Relaxed structures: NbMo3S8

Shear strain was applied to NbMo3S8 between [100] and [001]. The strain is the decrease of the right angle between them, in hundredths of a radian. Indices refer to the conventional cell of the ordered crystal (Pmm2). On the hexagonal axes of the simpler crystal in which Nb and Mo aren't told apart, [001] is of the type <10-10> and [100] is of the type <11-20>. Only the atoms relaxed in the strained cells.

NbMo3S8 (Pmm2), +1.5% shear strain between [100] and [001], relaxed in r2SCAN+D3(BJ) (VASP):
{"group": "Pm", "cell": {"a": 3.215, "b": 12.166, "c": 5.571, "beta": 90.86}, "sites": [["Mo", "1a", 0.4999, 0, 0.8333], ["Mo", "1a", 0.9998, 0, 0.3334], ["Mo", "1b", 0.0006, 0.5, 0.6638], ["Nb", "1b", 0.4991, 0.5, 0.1707], ["S", "2c", 0.0009, 0.3707, 0.3374], ["S", "2c", 0.4985, 0.1263, "1/6"], ["S", "2c", 0.5025, 0.3734, 0.8287], ["S", "2c", 0.9985, 0.1263, 0.6666]]}

NbMo3S8 (Pmm2), +1.5% shear strain between [100] and [001], relaxed in PBE+D3(BJ) (GPAW):
{"group": "Pm", "cell": {"a": 3.191, "b": 11.901, "c": 5.527, "beta": 90.86}, "sites": [["Mo", "1a", 0.4997, 0, 0.8333], ["Mo", "1a", 0.9996, 0, 0.3334], ["Mo", "1b", 0.0008, 0.5, 0.6646], ["Nb", "1b", 0.4993, 0.5, 0.1696], ["S", "2c", 0.0013, 0.3668, 0.3374], ["S", "2c", 0.498, 0.1301, 0.1667], ["S", "2c", 0.5029, 0.3692, 0.8289], ["S", "2c", 0.9981, 0.1302, 0.6666]]}

NbMo3S8 (Pmm2), +1.5% shear strain between [100] and [001], relaxed in LDA (SIESTA):
{"group": "Pm", "cell": {"a": 3.169, "b": 11.848, "c": 5.493, "beta": 90.86}, "sites": [["Mo", "1a", 0.0001, 0, 0.3337], ["Mo", "1a", 0.5002, 0, 0.8337], ["Mo", "1b", 0.0005, 0.5, 0.6645], ["Nb", "1b", 0.4987, 0.5, 0.1687], ["S", "2c", 0.0007, 0.3664, 0.3377], ["S", "2c", 0.4984, 0.1304, 0.167], ["S", "2c", 0.5026, 0.3689, 0.8281], ["S", "2c", 0.9985, 0.1304, 0.6669]]}

NbMo3S8 (Pmm2), +3% shear strain between [100] and [001], relaxed in r2SCAN+D3(BJ) (VASP):
{"group": "Pm", "cell": {"a": 3.215, "b": 12.166, "c": 5.571, "beta": 91.72}, "sites": [["Mo", "1a", 0.4976, 0, 0.8333], ["Mo", "1a", 0.9975, 0, 0.3333], ["Mo", "1b", 0.0034, 0.5, 0.6639], ["Nb", "1b", 0.5003, 0.5, 0.1707], ["S", "2c", 0.0038, 0.3707, 0.3376], ["S", "2c", 0.4948, 0.1263, 0.1666], ["S", "2c", 0.5071, 0.3734, 0.8288], ["S", "2c", 0.9949, 0.1263, 0.6665]]}

NbMo3S8 (Pmm2), +3% shear strain between [100] and [001], relaxed in PBE+D3(BJ) (GPAW):
{"group": "Pm", "cell": {"a": 3.191, "b": 11.901, "c": 5.528, "beta": 91.72}, "sites": [["Mo", "1a", 0.4985, 0, 0.8333], ["Mo", "1a", 0.9984, 0, 0.3333], ["Mo", "1b", 0.0025, 0.5, 0.6646], ["Nb", "1b", 0.4994, 0.5, 0.1696], ["S", "2c", 0.0034, 0.3668, 0.3375], ["S", "2c", 0.4952, 0.1301, 0.1666], ["S", "2c", 0.5067, 0.3692, 0.829], ["S", "2c", 0.9954, 0.1302, 0.6665]]}

NbMo3S8 (Pmm2), +3% shear strain between [100] and [001], relaxed in LDA (SIESTA):
{"group": "Pm", "cell": {"a": 3.169, "b": 11.848, "c": 5.494, "beta": 91.72}, "sites": [["Mo", "1a", 0.4994, 0, 0.8336], ["Mo", "1a", 0.9993, 0, 0.3336], ["Mo", "1b", 0.0018, 0.5, 0.6646], ["Nb", "1b", 0.4983, 0.5, 0.1689], ["S", "2c", 0.0023, 0.3664, 0.3378], ["S", "2c", 0.496, 0.1304, 0.1669], ["S", "2c", 0.5061, 0.3689, 0.8283], ["S", "2c", 0.9962, 0.1304, 0.6667]]}

NbMo3S8 (Pmm2), +4.5% shear strain between [100] and [001], relaxed in r2SCAN+D3(BJ) (VASP):
{"group": "Pm", "cell": {"a": 3.216, "b": 12.166, "c": 5.572, "beta": 92.58}, "sites": [["Mo", "1a", 0.4966, 0, 0.8331], ["Mo", "1a", 0.9965, 0, 0.3332], ["Mo", "1b", 0.0049, 0.5, 0.664], ["Nb", "1b", 0.5002, 0.5, 0.1709], ["S", "2c", 0.0055, 0.3707, 0.3378], ["S", "2c", 0.4924, 0.1263, 0.1663], ["S", "2c", 0.5105, 0.3734, 0.8291], ["S", "2c", 0.9925, 0.1263, 0.6662]]}

NbMo3S8 (Pmm2), +4.5% shear strain between [100] and [001], relaxed in PBE+D3(BJ) (GPAW):
{"group": "Pm", "cell": {"a": 3.191, "b": 11.901, "c": 5.529, "beta": 92.58}, "sites": [["Mo", "1a", 0.4977, 0, 0.8332], ["Mo", "1a", 0.9975, 0, 0.3333], ["Mo", "1b", 0.0039, 0.5, 0.6647], ["Nb", "1b", 0.4991, 0.5, 0.1697], ["S", "2c", 0.005, 0.3668, 0.3377], ["S", "2c", 0.4928, 0.1301, 0.1664], ["S", "2c", 0.5101, 0.3693, 0.8292], ["S", "2c", 0.993, 0.1301, 0.6663]]}

NbMo3S8 (Pmm2), +4.5% shear strain between [100] and [001], relaxed in LDA (SIESTA):
{"group": "Pm", "cell": {"a": 3.17, "b": 11.848, "c": 5.495, "beta": 92.58}, "sites": [["Mo", "1a", 0.5001, 0, 0.8336], ["Mo", "1a", 0.9999, 0, 0.3337], ["Mo", "1b", 0.002, 0.5, 0.6644], ["Nb", "1b", 0.4965, 0.5, 0.1689], ["S", "2c", 0.0024, 0.3664, 0.3379], ["S", "2c", 0.4949, 0.1303, 0.1668], ["S", "2c", 0.5084, 0.3689, 0.8284], ["S", "2c", 0.9951, 0.1304, 0.6666]]}
